Relaxed structures: SrCaZrTiO6

A uniaxial stress strained SrCaZrTiO6 along [100]. Positive strain is tensile. The atoms and the rest of the lattice relaxed, so that the only stress is the imposed one.

SrCaZrTiO6 (I-4), unstable to distortion according to a learned potential, relaxed in LDA:
{"group": "I-4", "cell": {"a": 5.477, "c": 7.987}, "sites": [["Ca", "2c", 0, 0.5, 0.25], ["O", "4e", 0, 0, 0.2429], ["O", "8g", 0.1791, 0.3046, 0.0123], ["Sr", "2d", 0, 0.5, 0.75], ["Ti", "2a", 0, 0, 0], ["Zr", "2b", 0, 0, 0.5]]}

SrCaZrTiO6 (I-4), -2% uniaxial strain along [100], relaxed in LDA:
{"group": "C2", "cell": {"a": 7.683, "b": 8.021, "c": 5.367, "beta": 134.15}, "sites": [["Ca", "2b", 0, 0.7512, 0.5], ["O", "2a", 0, 0.2432, 0], ["O", "2a", 0, 0.7568, 0], ["O", "4c", 0.1775, 0.9872, 0.8695], ["O", "4c", 0.1955, 0.5128, 0.5189], ["Sr", "2b", 0, 0.2487, 0.5], ["Ti", "2a", 0, 0.9999, 0], ["Zr", "2a", 0, 0.5, 0]]}

SrCaZrTiO6 (I-4), -1% uniaxial strain along [100], relaxed in LDA:
{"group": "C2", "cell": {"a": 7.714, "b": 8.004, "c": 5.422, "beta": 134.58}, "sites": [["Ca", "2b", 0, 0.7506, 0.5], ["O", "2a", 0, 0.243, 0], ["O", "2a", 0, 0.757, 0], ["O", "4c", 0.1783, 0.9875, 0.872], ["O", "4c", 0.1954, 0.5125, 0.5176], ["Sr", "2b", 0, 0.2494, 0.5], ["Ti", "2a", 0, 0.9999, 0], ["Zr", "2a", 0, 0.5, 0]]}

SrCaZrTiO6 (I-4), +1% uniaxial strain along [100], relaxed in LDA:
{"group": "C2", "cell": {"a": 7.767, "b": 7.971, "c": 5.46, "beta": 134.59}, "sites": [["Ca", "2b", 0, 0.2493, 0.5], ["O", "2a", 0, 0.2428, 0], ["O", "2a", 0, 0.7573, 0], ["O", "4c", 0.1803, 0.0121, 0.8757], ["O", "4c", 0.197, 0.488, 0.5171], ["Sr", "2b", 0, 0.7506, 0.5], ["Ti", "2a", 0, 0, 0], ["Zr", "2a", 0, 0.5, 0]]}

SrCaZrTiO6 (I-4), +2% uniaxial strain along [100], relaxed in LDA:
{"group": "C2", "cell": {"a": 7.79, "b": 7.956, "c": 5.444, "beta": 134.18}, "sites": [["Ca", "2b", 0, 0.2486, 0.5], ["O", "2a", 0, 0.2427, 0], ["O", "2a", 0, 0.7574, 0], ["O", "4c", 0.1814, 0.0119, 0.8769], ["O", "4c", 0.1986, 0.4882, 0.5177], ["Sr", "2b", 0, 0.7513, 0.5], ["Ti", "2a", 0, 0, 0], ["Zr", "2a", 0, 0.4999, 0]]}

SrCaZrTiO6 (I-4), +2% uniaxial strain along [100], other dimensions held, relaxed in LDA:
{"group": "C2", "cell": {"a": 7.823, "b": 7.987, "c": 5.477, "beta": 134.43}, "sites": [["Ca", "2b", 0, 0.751, 0.5], ["O", "2a", 0, 0.2426, 0], ["O", "2a", 0, 0.7573, 0], ["O", "4c", 0.1822, 0.9883, 0.4855], ["O", "4c", 0.1988, 0.5117, 0.8803], ["Sr", "2b", 0, 0.2491, 0.5], ["Ti", "2a", 0, 0.9999, 0], ["Zr", "2a", 0, 0.5, 0]]}
